Relaxed structures: Ba2Au3Cu

One point defect at a time was put into Ba2Au3Cu: Cu-on-Au antisite (site 1 of 2); Au vacancy (site 2 of 2); H interstitial. The perfect cell has 36 atoms. Its lattice was held, and the atoms relaxed.

A neutral Cu-on-Au antisite (site 1 of 2) in Ba2Au3Cu (Fmmm), 36-atom cell, relaxed in r2SCAN:
{"group": "Fmm2", "cell": {"a": 9.379, "b": 25.925, "c": 16.312}, "sites": [["Au", "4a", 0, 0, 0.4907], ["Au", "8c", 0, 0.1664, 0.3416], ["Au", "8c", 0, 0.1667, 0.9921], ["Au", "8d", 0.2318, 0, 0.0804], ["Au", "8d", 0.2479, 0, 0.7589], ["Au", "16e", 0.2363, 0.1665, 0.7537], ["Au", "16e", 0.2365, 0.1666, 0.5799], ["Ba", "8b", 0.25, 0.25, 0.4167], ["Ba", "8c", 0, 0.0817, 0.6658], ["Ba", "8c", 0, 0.0841, 0.1674], ["Ba", "8c", 0, 0.2486, 0.1669], ["Ba", "16e", 0.2496, 0.0832, 0.9171], ["Cu", "4a", 0, 0, 0.33], ["Cu", "4a", 0, 0, 0.8386], ["Cu", "4a", 0, 0, 0.9907], ["Cu", "8c", 0, 0.1661, 0.8336], ["Cu", "8c", 0, 0.167, 0.5]]}

A neutral Cu-on-Au antisite (site 1 of 2) in Ba2Au3Cu (Fmmm), 36-atom cell, relaxed in PBEsol:
{"group": "Fmm2", "cell": {"a": 9.253, "b": 25.469, "c": 16.114}, "sites": [["Au", "4a", 0, 0, 0.4918], ["Au", "8c", 0, 0.1663, 0.3408], ["Au", "8c", 0, 0.1667, 0.9928], ["Au", "8d", 0.2338, 0, 0.0808], ["Au", "8d", 0.248, 0, 0.7579], ["Au", "16e", 0.2378, 0.1665, 0.7534], ["Au", "16e", 0.238, 0.1665, 0.5802], ["Ba", "8b", 0.25, 0.25, 0.4166], ["Ba", "8c", 0, 0.0818, 0.6659], ["Ba", "8c", 0, 0.084, 0.1673], ["Ba", "8c", 0, 0.2487, 0.1669], ["Ba", "16e", 0.2496, 0.0831, 0.9171], ["Cu", "4a", 0, 0, 0.3305], ["Cu", "4a", 0, 0, 0.8382], ["Cu", "4a", 0, 0, 0.9914], ["Cu", "8c", 0, 0.166, 0.8337], ["Cu", "8c", 0, 0.1668, 0.4998]]}

A neutral Au vacancy (site 2 of 2) in Ba2Au3Cu (Fmmm), 36-atom cell, relaxed in r2SCAN:
35
Lattice="0 9.379 0 0 4.6895 8.1558 12.9627 4.6895 0" pbc="T T T"
Ba 10.837 4.691 0.008
Ba 10.767 9.381 0.008
Au 0.007 2.476 1.424
Au 0.024 6.909 1.421
Au 8.618 6.909 1.421
Au 4.321 7.158 1.422
Au 4.321 11.602 1.379
Au 8.635 11.855 1.424
Cu 0.019 4.693 2.724
Cu 8.623 4.693 2.724
Cu 4.321 9.367 2.705
Au 4.321 4.717 2.819
Au 0.022 9.378 2.856
Au 8.62 9.378 2.856
Ba 2.193 7.038 4.095
Ba 6.449 7.038 4.095
Ba 10.799 7.034 4.075
Ba 2.182 11.724 4.077
Ba 6.46 11.724 4.077
Ba 10.805 11.724 4.075
Au 0.007 4.687 5.303
Au 4.321 9.371 5.313
Au 8.635 14.066 5.303
Cu 0.003 9.383 5.437
Cu 8.639 9.383 5.437
Cu 4.321 13.998 5.392
Au 0.013 7.163 6.739
Au 8.629 7.163 6.739
Au 0.01 11.599 6.739
Au 8.632 11.599 6.739
Au 4.321 11.842 6.778
Ba 2.227 9.377 8.153
Ba 6.415 9.377 8.153
Ba 2.154 14.079 8.153
Ba 6.487 14.079 8.153

A neutral Au vacancy (site 2 of 2) in Ba2Au3Cu (Fmmm), 36-atom cell, relaxed in PBEsol:
35
Lattice="0 9.2533 0 0 4.6267 8.0569 12.7346 4.6267 0" pbc="T T T"
Ba 10.643 4.629 0.009
Ba 10.581 9.256 0.009
Au 0.01 2.429 1.4
Au 0.032 6.829 1.398
Au 8.457 6.829 1.398
Au 4.245 7.052 1.4
Au 4.245 11.459 1.358
Au 8.479 11.683 1.4
Cu 0.025 4.63 2.693
Cu 8.465 4.63 2.693
Cu 4.245 9.244 2.678
Au 4.245 4.649 2.775
Au 0.025 9.253 2.807
Au 8.465 9.253 2.807
Ba 2.154 6.945 4.047
Ba 6.336 6.945 4.047
Ba 10.609 6.94 4.023
Ba 2.15 11.565 4.028
Ba 6.34 11.565 4.028
Ba 10.615 11.567 4.023
Au 0.009 4.625 5.252
Au 4.245 9.242 5.263
Cu 4.245 13.819 5.329
Au 8.481 13.879 5.252
Cu 0.003 9.258 5.369
Cu 8.487 9.258 5.369
Au 0.004 7.054 6.662
Au 8.486 7.054 6.662
Au 0.012 11.457 6.664
Au 8.478 11.457 6.664
Au 4.245 11.671 6.697
Ba 2.184 9.25 8.052
Ba 6.306 9.25 8.052
Ba 2.12 13.893 8.054
Ba 6.37 13.893 8.054

A neutral H interstitial in Ba2Au3Cu (Fmmm), 36-atom cell, relaxed in r2SCAN:
37
Lattice="0 9.379 0 0 4.6895 8.1558 12.9627 4.6895 0" pbc="T T T"
Ba 10.765 9.351 0.018
Au 0.062 2.415 1.387
Au 0.062 6.907 1.387
Au 8.619 6.858 1.393
Au 4.322 7.135 1.4
Au 4.322 11.566 1.4
Au 8.619 11.844 1.393
Cu 4.295 9.351 2.705
H 11.029 9.351 2.689
Cu 12.688 9.351 2.695
Cu 8.617 14.04 2.718
Au 4.348 4.661 2.834
Au 0.025 9.351 2.844
Au 8.587 9.351 2.844
Ba 10.799 7.032 4.041
Ba 10.799 11.67 4.041
Ba 2.164 6.986 4.055
Ba 6.47 7.021 4.062
Ba 2.164 11.716 4.055
Ba 6.47 11.681 4.062
Au 0.049 4.661 5.313
Au 4.299 9.351 5.291
Au 8.641 14.04 5.293
Cu 8.615 9.351 5.434
Cu 4.345 14.04 5.422
Cu 12.961 14.04 5.415
Au 4.316 6.876 6.725
Au 0.016 7.141 6.714
Au 8.63 7.13 6.721
Au 0.016 11.56 6.714
Au 8.63 11.571 6.721
Au 4.316 11.826 6.725
Ba 6.437 9.351 8.134
Ba 10.838 9.351 8.139
Ba 2.126 14.04 8.135
Ba 2.201 9.351 8.154
Ba 6.507 14.04 8.153

A neutral H interstitial in Ba2Au3Cu (Fmmm), 36-atom cell, relaxed in PBEsol:
37
Lattice="0 9.2533 0 0 4.6267 8.0569 12.7346 4.6267 0" pbc="T T T"
Ba 2.16 4.599 0.007
Ba 6.394 9.225 0.014
Au 0.043 2.381 1.372
Au 0.043 6.817 1.372
Au 8.472 6.779 1.372
Au 4.242 7.025 1.377
Au 4.242 11.425 1.377
Au 8.472 11.671 1.372
Cu 4.189 9.225 2.672
H 10.719 9.225 2.669
Cu 12.407 9.225 2.669
Cu 8.439 13.852 2.686
Au 4.295 4.599 2.786
Au 0.055 9.225 2.792
Au 8.568 9.225 2.79
Ba 2.127 6.874 4.005
Ba 10.616 6.894 4.011
Ba 6.362 6.954 4.003
Ba 6.362 11.497 4.003
Ba 2.127 11.577 4.005
Ba 10.616 11.557 4.011
Au 4.2 9.225 5.238
Au 8.454 13.852 5.243
Au 0.019 4.599 5.254
Cu 0.047 9.225 5.349
Cu 8.488 9.225 5.362
Cu 4.297 13.852 5.351
Au 4.246 6.797 6.645
Au 0.028 7.029 6.643
Au 8.473 7.023 6.645
Au 0.028 11.421 6.643
Au 8.473 11.428 6.645
Au 4.246 11.653 6.645
Ba 6.329 9.225 8.028
Ba 10.646 9.225 8.044
Ba 2.092 13.852 8.027
Ba 10.583 13.852 8.04
